Relaxed structures: RuNiSi4

Films of RuNiSi4 with (101) faces were cut to different thicknesses. Each has the bulk's composition, and bare surfaces. Indices refer to the conventional cell of the ordered crystal (P4/mmm). On the cubic axes of the simpler crystal in which Ru and Ni aren't told apart, (101) is of the type {111}. The in-plane lattice was held at the bulk's, and all atoms relaxed.

RuNiSi4 (P4/mmm), relaxed in PBEsol (GPAW):
{"group": "P4/mmm", "cell": {"a": 3.844, "c": 5.659}, "sites": [["Ni", "1d", 0.5, 0.5, 0.5], ["Ru", "1a", 0, 0, 0], ["Si", "4i", 0, 0.5, 0.2633]]}

The (101) surface of RuNiSi4 (P4/mmm), 6.4 Å film, relaxed in PBEsol (GPAW):
12
Lattice="6.8416 0 0 0 3.8434 0 0 0 17.8499" pbc="T T F"
Si 0.235 0 6.681
Si 3.412 1.922 6.685
Ru 4.713 0 7.26
Ni 1.275 1.922 7.407
Si 5.904 1.922 8.138
Si 2.407 0 8.187
Si 4.707 0 9.662
Si 1.211 1.922 9.712
Ni 5.839 1.922 10.443
Ru 2.401 0 10.59
Si 0.038 0 11.169
Si 3.702 1.922 11.164

The (101) surface of RuNiSi4 (P4/mmm), 9.5 Å film, relaxed in PBEsol (GPAW):
18
Lattice="6.8416 0 0 0 3.8434 0 0 0 21.0261" pbc="T T F"
Si 3.49 1.922 6.649
Si 0.29 0 6.672
Ru 4.803 0 7.224
Ni 1.333 1.922 7.392
Si 2.48 0 8.086
Si 5.959 1.922 8.189
Si 4.779 0 9.65
Si 1.22 1.922 9.706
Ru 2.462 0 10.513
Ni 5.883 1.922 10.513
Si 3.705 1.922 11.32
Si 0.146 0 11.377
Si 5.807 1.922 12.837
Si 2.445 0 12.94
Ni 3.592 1.922 13.634
Ru 0.122 0 13.802
Si 4.635 0 14.354
Si 1.435 1.922 14.377

The (101) surface of RuNiSi4 (P4/mmm), 12.7 Å film, relaxed in PBEsol (GPAW):
24
Lattice="6.8416 0 0 0 3.8434 0 0 0 24.2023" pbc="T T F"
Si 0.025 0 6.741
Si 3.251 1.922 6.713
Ru 4.499 0 7.37
Ni 1.103 1.922 7.471
Si 5.724 1.922 8.159
Si 2.203 0 8.257
Si 4.431 0 9.738
Si 1.054 1.922 9.752
Ni 5.611 1.922 10.458
Ru 2.178 0 10.802
Si 6.659 0 11.116
Si 3.548 1.922 11.39
Si 6.029 1.922 12.813
Si 2.918 0 13.086
Ru 0.557 0 13.4
Ni 3.966 1.922 13.744
Si 1.681 1.922 14.45
Si 5.146 0 14.464
Si 0.532 0 15.945
Si 3.853 1.922 16.044
Ni 1.632 1.922 16.732
Ru 5.078 0 16.832
Si 2.71 0 17.462
Si 6.326 1.922 17.489
